Relaxed structures: Pt3TeSe5

Biaxial strain was applied to Pt3TeSe5 in the (0001) plane. Positive strain is tensile. The atoms and the rest of the lattice relaxed, so that the only stress is the imposed one.

Pt3TeSe5 (P3m1), +1.5% biaxial strain in the (0001) plane, relaxed in PBE+D3(BJ) (GPAW):
{"group": "P3m1", "cell": {"a": 3.88, "c": 14.219}, "sites": [["Pt", "1a", 0, 0, 0.3391], ["Pt", "1a", 0, 0, 0.665], ["Pt", "1a", 0, 0, 0.9929], ["Se", "1b", "1/3", "2/3", 0.4259], ["Se", "1b", "1/3", "2/3", 0.751], ["Se", "1c", "2/3", "1/3", 0.2532], ["Se", "1c", "2/3", "1/3", 0.5791], ["Se", "1c", "2/3", "1/3", 0.9034], ["Te", "1b", "1/3", "2/3", 0.0905]]}

Pt3TeSe5 (P3m1), +3% biaxial strain in the (0001) plane, relaxed in PBE+D3(BJ) (GPAW):
{"group": "P3m1", "cell": {"a": 3.938, "c": 13.958}, "sites": [["Pt", "1a", 0, 0, 0.3389], ["Pt", "1a", 0, 0, 0.6648], ["Pt", "1a", 0, 0, 0.9932], ["Se", "1b", "1/3", "2/3", 0.4252], ["Se", "1b", "1/3", "2/3", 0.7502], ["Se", "1c", "2/3", "1/3", 0.2538], ["Se", "1c", "2/3", "1/3", 0.5796], ["Se", "1c", "2/3", "1/3", 0.9041], ["Te", "1b", "1/3", "2/3", 0.0902]]}

Pt3TeSe5 (P3m1), +4.5% biaxial strain in the (0001) plane, relaxed in PBE+D3(BJ) (GPAW):
{"group": "P3m1", "cell": {"a": 3.995, "c": 13.697}, "sites": [["Pt", "1a", 0, 0, 0.339], ["Pt", "1a", 0, 0, 0.6647], ["Pt", "1a", 0, 0, 0.9933], ["Se", "1b", "1/3", "2/3", 0.4247], ["Se", "1b", "1/3", "2/3", 0.7493], ["Se", "1c", "2/3", "1/3", 0.2545], ["Se", "1c", "2/3", "1/3", 0.5801], ["Se", "1c", "2/3", "1/3", 0.9047], ["Te", "1b", "1/3", "2/3", 0.0897]]}

Pt3TeSe5 (P3m1), +4.5% biaxial strain in the (0001) plane, other dimensions held, relaxed in PBE+D3(BJ) (GPAW):
{"group": "P3m1", "cell": {"a": 3.995, "c": 14.49}, "sites": [["Pt", "1a", 0, 0, 0.3382], ["Pt", "1a", 0, 0, 0.6649], ["Pt", "1a", 0, 0, 0.9941], ["Se", "1b", "1/3", "2/3", 0.4207], ["Se", "1b", "1/3", "2/3", 0.7467], ["Se", "1c", "2/3", "1/3", 0.2567], ["Se", "1c", "2/3", "1/3", 0.5833], ["Se", "1c", "2/3", "1/3", 0.9086], ["Te", "1b", "1/3", "2/3", 0.0867]]}
